Computed properties of Ru2Ni2GeSi (P-6m2)

This crystal was built from Pd2Ni2GeSi (P-6m2; itself made from Ni2Si by substitution) by replacing Pd by Ir, then replacing Ir by Ru.

PBE: plane-wave DFT (VASP), gave the structure
PET-OMat-S: machine-learned potential, relaxed for itself

Computing times, on virtual CPUs of a shared server
Method | k-points | One run
PBE (VASP) | 11×11×7 | 3.7 min on 1 CPU
TPSS (VASP) | 11×11×7 | 5.9 min on 6 CPUs
PET-OMat-S | n/a | under 1 s on 1 CPU
One run is the wall time to compute the 6-atom cell from scratch, at fixed geometry with those k-points, plus any analysis of its bands, orbitals and charges, which differs between methods.

A machine-learned potential finds that this structure, once disturbed, distorts and gains at least 84 meV per atom. The density of states is a broadened average over interpolated bands, and can be 20% or more from the value at the Fermi level itself. The properties listed below are for a state with no moment on Ni.

data_Ru2Ni2GeSi
_symmetry_space_group_name_H-M 'P-6m2'
_symmetry_Int_Tables_number 187
_cell_length_a 3.999
_cell_length_b 3.999
_cell_length_c 5.447
_cell_angle_alpha 90
_cell_angle_beta 90
_cell_angle_gamma 120
loop_
_atom_site_label
_atom_site_fract_x
_atom_site_fract_y
_atom_site_fract_z
Si1 0.6667 0.3333 0
Ni1 0.3333 0.6667 0
Ni2 0.6667 0.3333 0.5
Ge1 0.3333 0.6667 0.5
Ru1 0 0 0.2447

At 0 K, PET-OMat-S finds it unstable, with imaginary vibration at the zone centre (down to 36i cm⁻¹).

Method | Formation energy (eV/atom) | Volume per atom (Å³) | Bulk modulus (GPa) | Density of states at E_F (states/eV per atom)
PBE | −0.272 | 12.58 | n/a | 0.79
PET-OMat-S | −0.258 | 12.55 | 220 | n/a

It has no band gap in PBE, and the states at the Fermi level are mainly Ru d and Ni d.